Relaxed structures: CsCl

In CsCl, a fraction x of the Cs atoms was replaced by Rb. Every composition used one cell of 6 atoms with 3 of these sites, and the atoms and the lattice relaxed.

CsCl (R-3m), relaxed in PBEsol (VASP):
{"group": "R-3m", "cell": {"a": 5.756, "c": 7.054}, "sites": [["Cl", "3b", 0, 0, 0.5], ["Cs", "3a", 0, 0, 0]]}

CsCl (R-3m), relaxed in PBE (ABINIT):
{"group": "R-3m", "cell": {"a": 5.956, "c": 7.3}, "sites": [["Cl", "3b", 0, 0, 0.5], ["Cs", "3a", 0, 0, 0]]}

Cs2RbCl3 (P-3m1), relaxed in PBEsol (VASP):
{"group": "P-3m1", "cell": {"a": 5.676, "c": 6.976}, "sites": [["Cl", "1b", 0, 0, 0.5], ["Cl", "2d", "1/3", "2/3", 0.1589], ["Cs", "2d", "1/3", "2/3", 0.6665], ["Rb", "1a", 0, 0, 0]]}

Cs2RbCl3 (P-3m1), relaxed in PBE (ABINIT):
{"group": "P-3m1", "cell": {"a": 5.876, "c": 7.21}, "sites": [["Cl", "1b", 0, 0, 0.5], ["Cl", "2d", "1/3", "2/3", 0.1582], ["Cs", "2d", "1/3", "2/3", 0.668], ["Rb", "1a", 0, 0, 0]]}

RbCl (R-3m), relaxed in PBEsol (VASP):
{"group": "R-3m", "cell": {"a": 5.498, "c": 6.735}, "sites": [["Cl", "3b", 0, 0, 0.5], ["Rb", "3a", 0, 0, 0]]}
